Relaxed structures: DyNi4Cd

In DyNi4Cd, one Dy atom in 4 was replaced by Y, La or Er. All runs used one cell of 24 atoms, in which the atoms and the lattice relaxed.

DyNi4Cd (F-43m), spin-polarized, not the ground state, relaxed in PBEsol:
{"group": "F-43m", "cell": {"a": 6.906}, "sites": [["Cd", "4d", 0.25, 0.25, 0.75], ["Dy", "4a", 0, 0, 0], ["Ni", "16e", 0.1241, 0.1241, 0.3759]]}

Y substituting for Dy in DyNi4Cd (F-43m), 1 in 4, spin-polarized, not the ground state, relaxed in PBEsol:
{"group": "P-43m", "cell": {"a": 6.91}, "sites": [["Cd", "4e", 0.2501, 0.2501, 0.7499], ["Dy", "3c", 0, 0.5, 0.5], ["Ni", "4e", 0.3759, 0.3759, 0.3759], ["Ni", "12i", 0.1247, 0.1247, 0.3768], ["Y", "1a", 0, 0, 0]]}

La substituting for Dy in DyNi4Cd (F-43m), 1 in 4, spin-polarized, not the ground state, relaxed in PBEsol:
{"group": "P-43m", "cell": {"a": 6.947}, "sites": [["Cd", "4e", 0.2546, 0.2546, 0.7454], ["Dy", "3c", 0, 0.5, 0.5], ["La", "1a", 0, 0, 0], ["Ni", "4e", 0.3762, 0.3762, 0.3762], ["Ni", "12i", 0.1259, 0.1259, 0.3796]]}

La substituting for Dy in DyNi4Cd (F-43m), 1 in 4, spin-polarized, not the ground state, relaxed in r2SCAN:
{"group": "P-43m", "cell": {"a": 7.0}, "sites": [["Cd", "4e", 0.255, 0.255, 0.745], ["Dy", "3c", 0, 0.5, 0.5], ["La", "1a", 0, 0, 0], ["Ni", "4e", 0.3765, 0.3765, 0.3765], ["Ni", "12i", 0.1259, 0.1259, 0.38]]}

Er substituting for Dy in DyNi4Cd (F-43m), 1 in 4, spin-polarized, not the ground state, relaxed in PBEsol:
{"group": "P-43m", "cell": {"a": 6.904}, "sites": [["Cd", "4e", 0.2492, 0.2492, 0.7508], ["Dy", "3c", 0, 0.5, 0.5], ["Er", "1a", 0, 0, 0], ["Ni", "4e", 0.3758, 0.3758, 0.3758], ["Ni", "12i", 0.1245, 0.1245, 0.3762]]}

Er substituting for Dy in DyNi4Cd (F-43m), 1 in 4, spin-polarized, not the ground state, relaxed in r2SCAN:
{"group": "P-43m", "cell": {"a": 6.951}, "sites": [["Cd", "4e", 0.2493, 0.2493, 0.7507], ["Dy", "3c", 0, 0.5, 0.5], ["Er", "1a", 0, 0, 0], ["Ni", "4e", 0.3761, 0.3761, 0.3761], ["Ni", "12i", 0.1238, 0.1238, 0.3757]]}
